Relaxed structures: YScAlN3

Hydrostatic pressure was applied to YScAlN3. The atoms and the lattice relaxed at each pressure.

YScAlN3 (Imm2), at 4 GPa, relaxed in PBEsol (Quantum ESPRESSO):
{"group": "Imm2", "cell": {"a": 3.123, "b": 4.593, "c": 9.383}, "sites": [["Al", "2a", 0, 0, 0.6649], ["N", "2b", 0, 0.5, 0.0206], ["N", "2b", 0, 0.5, 0.3236], ["N", "2b", 0, 0.5, 0.6559], ["Sc", "2a", 0, 0, 0.0011], ["Y", "2a", 0, 0, 0.3339]]}

YScAlN3 (Imm2), at 8 GPa, relaxed in PBEsol (Quantum ESPRESSO):
{"group": "Imm2", "cell": {"a": 3.106, "b": 4.562, "c": 9.331}, "sites": [["Al", "2a", 0, 0, 0.6651], ["N", "2b", 0, 0.5, 0.0207], ["N", "2b", 0, 0.5, 0.3234], ["N", "2b", 0, 0.5, 0.6559], ["Sc", "2a", 0, 0, 0.0009], ["Y", "2a", 0, 0, 0.3341]]}

YScAlN3 (Imm2), at 12 GPa, relaxed in PBEsol (Quantum ESPRESSO):
{"group": "Imm2", "cell": {"a": 3.089, "b": 4.532, "c": 9.283}, "sites": [["Al", "2a", 0, 0, 0.6652], ["N", "2b", 0, 0.5, 0.0209], ["N", "2b", 0, 0.5, 0.3232], ["N", "2b", 0, 0.5, 0.6558], ["Sc", "2a", 0, 0, 0.0006], ["Y", "2a", 0, 0, 0.3343]]}
